Relaxed structures: Cd2ZnSe3

Films of Cd2ZnSe3 with (110) faces were cut to different thicknesses. Each has the bulk's composition, and bare surfaces. Indices refer to the conventional cell of the ordered crystal (Cmc21). On the hexagonal axes of the simpler crystal in which Zn and Cd aren't told apart, (110) is of the type {21-30}. The in-plane lattice was held at the bulk's, and all atoms relaxed.

Cd2ZnSe3 (Cmc21), relaxed in HSE06 (VASP):
{"group": "Cmc2_1", "cell": {"a": 4.221, "b": 22.142, "c": 6.916}, "sites": [["Cd", "4a", 0, 0.1058, 0.4982], ["Cd", "4a", 0, 0.2189, 0.9982], ["Se", "4a", 0, 0.1042, 0.1128], ["Se", "4a", 0, 0.2199, 0.6157], ["Se", "4a", 0, 0.4507, 0.1436], ["Zn", "4a", 0, 0.4467, 0.5038]]}

The (110) surface of Cd2ZnSe3 (Cmc21), 4.1 Å film, relaxed in HSE06 (VASP):
12
Lattice="6.9175 0 0 0 11.2703 0 0 0 16.2527" pbc="T T F"
Se 4.343 8.973 6.434
Se 0.904 6.454 6.702
Cd 6.782 8.775 7.249
Se 4.655 1.543 7.637
Zn 3.383 10.787 7.649
Cd 3.262 6.953 7.655
Zn 6.842 1.273 8.604
Cd 6.721 5.107 8.598
Se 1.196 10.518 8.616
Cd 3.323 3.285 9.003
Se 4.362 5.606 9.55
Se 0.884 3.087 9.818

The (110) surface of Cd2ZnSe3 (Cmc21), 4.1 Å film, relaxed in PBEsol (GPAW):
12
Lattice="6.8454 0 0 0 11.1307 0 0 0 16.2527" pbc="T T F"
Se 4.301 8.845 6.465
Se 0.902 6.387 6.685
Cd 6.715 8.672 7.305
Se 4.607 1.519 7.585
Cd 3.223 6.853 7.693
Zn 3.337 10.641 7.669
Zn 6.76 1.27 8.583
Cd 6.646 5.058 8.56
Se 1.184 10.392 8.668
Cd 3.292 3.239 8.948
Se 4.325 5.524 9.568
Se 0.878 3.066 9.788

The (110) surface of Cd2ZnSe3 (Cmc21), 4.1 Å film, relaxed in r2SCAN (VASP):
12
Lattice="6.9034 0 0 0 11.2498 0 0 0 16.2527" pbc="T T F"
Se 4.329 8.963 6.447
Se 0.901 6.437 6.684
Cd 6.772 8.757 7.261
Se 4.652 1.529 7.634
Cd 3.248 6.942 7.669
Zn 3.378 10.766 7.662
Zn 6.83 1.272 8.591
Cd 6.7 5.097 8.583
Se 1.2 10.509 8.619
Cd 3.32 3.281 8.992
Se 4.353 5.602 9.569
Se 0.878 3.075 9.806

The (110) surface of Cd2ZnSe3 (Cmc21), 8.2 Å film, relaxed in HSE06 (VASP):
24
Lattice="6.9175 0 0 0 11.2703 0 0 0 20.3569" pbc="T T F"
Se 4.254 9.085 6.41
Se 0.806 6.302 6.685
Cd 6.699 8.643 7.058
Cd 3.201 6.949 7.369
Se 4.499 1.534 7.676
Zn 3.665 10.578 8.249
Se 1.075 10.556 8.34
Zn 6.707 1.33 8.485
Cd 0.066 5.533 9.076
Se 4.316 5.614 9.327
Cd 3.574 3.049 9.582
Se 0.877 3.059 9.796
Se 4.336 9.791 10.561
Cd 0.115 9.801 10.775
Se 0.858 7.237 11.029
Cd 3.525 7.317 11.281
Zn 3.249 0.25 11.872
Se 4.534 2.294 12.017
Zn 0.206 2.273 12.108
Se 1.04 0.046 12.681
Cd 6.659 5.902 12.988
Cd 3.241 4.207 13.299
Se 4.264 6.548 13.672
Se 0.795 3.765 13.946

The (110) surface of Cd2ZnSe3 (Cmc21), 8.2 Å film, relaxed in PBEsol (GPAW):
24
Lattice="6.8454 0 0 0 11.1307 0 0 0 20.3569" pbc="T T F"
Se 4.209 8.972 6.453
Se 0.799 6.203 6.714
Cd 6.621 8.512 7.142
Cd 3.154 6.875 7.445
Se 4.442 1.518 7.691
Se 1.082 10.435 8.342
Zn 3.631 10.443 8.284
Zn 6.622 1.309 8.527
Cd 0.071 5.471 9.095
Se 4.278 5.524 9.352
Cd 3.542 2.985 9.617
Se 0.874 3.025 9.804
Se 4.297 9.666 10.553
Cd 0.119 9.706 10.74
Se 0.855 7.168 11.005
Cd 3.494 7.221 11.262
Zn 3.199 0.251 11.83
Se 4.504 2.257 12.015
Zn 0.208 2.248 12.073
Se 1.019 0.043 12.666
Cd 6.577 5.816 12.912
Cd 3.199 4.18 13.215
Se 4.222 6.489 13.643
Se 0.786 3.719 13.903

The (110) surface of Cd2ZnSe3 (Cmc21), 8.2 Å film, relaxed in r2SCAN (VASP):
24
Lattice="6.9034 0 0 0 11.2498 0 0 0 20.3569" pbc="T T F"
Se 4.24 9.074 6.435
Se 0.804 6.272 6.679
Cd 6.683 8.608 7.088
Cd 3.184 6.943 7.406
Se 4.497 1.524 7.686
Se 1.084 10.551 8.321
Zn 3.647 10.563 8.262
Zn 6.691 1.321 8.505
Cd 0.07 5.508 9.073
Se 4.309 5.593 9.35
Cd 3.574 3.028 9.603
Se 0.875 3.04 9.802
Se 4.327 9.787 10.555
Cd 0.122 9.8 10.754
Se 0.857 7.234 11.007
Cd 3.522 7.319 11.283
Zn 3.239 0.257 11.852
Se 4.536 2.276 12.036
Zn 0.196 2.264 12.095
Se 1.045 0.053 12.671
Cd 6.636 5.884 12.95
Cd 3.231 4.219 13.269
Se 4.256 6.556 13.678
Se 0.788 3.753 13.922

The (110) surface of Cd2ZnSe3 (Cmc21), 12.3 Å film, relaxed in HSE06 (VASP):
36
Lattice="6.9175 0 0 0 11.2703 0 0 0 24.4611" pbc="T T F"
Se 4.217 9.105 6.413
Se 0.766 6.295 6.645
Cd 6.671 8.641 7.002
Cd 3.17 6.935 7.293
Se 4.46 1.525 7.669
Se 1.047 10.566 8.281
Zn 3.633 10.58 8.278
Zn 6.666 1.331 8.479
Cd 0.032 5.52 9.043
Se 4.288 5.558 9.221
Cd 3.526 3.004 9.6
Se 0.841 3.063 9.788
Se 4.314 9.784 10.579
Cd 0.081 9.714 10.652
Se 0.864 7.202 10.981
Cd 3.529 7.279 11.107
Se 4.504 2.267 11.988
Zn 0.085 2.354 12.067
Zn 3.543 0.016 12.394
Se 1.045 0.104 12.473
Cd 0.071 6.361 13.354
Se 4.322 6.439 13.48
Cd 3.54 3.927 13.809
Se 0.855 3.857 13.882
Se 4.299 10.577 14.673
Cd 0.067 10.637 14.861
Se 0.83 8.082 15.24
Cd 3.491 8.121 15.418
Zn 3.207 1.039 15.982
Zn 0.174 3.06 16.183
Se 4.506 3.075 16.18
Se 1.001 0.845 16.792
Cd 6.629 6.705 17.168
Cd 3.212 4.999 17.459
Se 4.224 7.345 17.816
Se 0.758 4.536 18.048

The (110) surface of Cd2ZnSe3 (Cmc21), 12.3 Å film, relaxed in PBEsol (GPAW):
36
Lattice="6.8454 0 0 0 11.1307 0 0 0 24.4611" pbc="T T F"
Se 4.174 8.996 6.494
Se 0.758 6.2 6.698
Cd 6.592 8.51 7.13
Cd 3.118 6.868 7.404
Se 4.409 1.506 7.711
Se 1.057 10.443 8.319
Zn 3.603 10.447 8.353
Zn 6.583 1.305 8.556
Cd 0.031 5.456 9.08
Se 4.247 5.473 9.274
Cd 3.486 2.95 9.643
Se 0.837 3.032 9.821
Se 4.272 9.66 10.611
Cd 0.079 9.605 10.655
Se 0.854 7.119 10.989
Cd 3.49 7.186 11.126
Se 4.466 2.237 11.997
Zn 0.087 2.323 12.062
Zn 3.51 0.018 12.399
Se 1.044 0.104 12.464
Cd 0.067 6.286 13.335
Se 4.277 6.352 13.472
Cd 3.502 3.866 13.806
Se 0.849 3.811 13.85
Se 4.259 10.439 14.64
Cd 0.063 10.522 14.818
Se 0.824 7.999 15.187
Cd 3.454 8.016 15.381
Zn 3.16 1.036 15.905
Zn 0.181 3.025 16.108
Se 4.48 3.028 16.142
Se 0.986 0.835 16.75
Cd 6.541 6.604 17.057
Cd 3.169 4.961 17.331
Se 4.181 7.271 17.763
Se 0.751 4.475 17.967

The (110) surface of Cd2ZnSe3 (Cmc21), 12.3 Å film, relaxed in r2SCAN (VASP):
36
Lattice="6.9034 0 0 0 11.2498 0 0 0 24.4611" pbc="T T F"
Se 4.207 9.089 6.448
Se 0.759 6.271 6.642
Cd 6.658 8.613 7.058
Cd 3.15 6.927 7.338
Se 4.454 1.513 7.678
Se 1.061 10.566 8.278
Zn 3.633 10.559 8.301
Zn 6.642 1.321 8.5
Cd 0.031 5.504 9.042
Se 4.276 5.533 9.247
Cd 3.514 2.977 9.618
Se 0.833 3.048 9.795
Cd 0.082 9.712 10.641
Se 4.301 9.777 10.591
Se 0.856 7.196 10.97
Cd 3.521 7.271 11.119
Se 4.513 2.255 11.998
Zn 0.095 2.339 12.061
Zn 3.547 0.027 12.4
Se 1.061 0.111 12.463
Cd 0.069 6.345 13.342
Se 4.308 6.42 13.491
Cd 3.534 3.904 13.82
Se 0.849 3.839 13.87
Se 4.285 10.568 14.666
Cd 0.063 10.639 14.843
Se 0.824 8.082 15.214
Cd 3.482 8.111 15.419
Zn 3.19 1.045 15.961
Se 4.512 3.049 16.183
Zn 0.181 3.056 16.16
Se 1.002 0.853 16.783
Cd 6.601 6.689 17.123
Cd 3.206 5.003 17.403
Se 4.211 7.345 17.819
Se 0.755 4.527 18.013
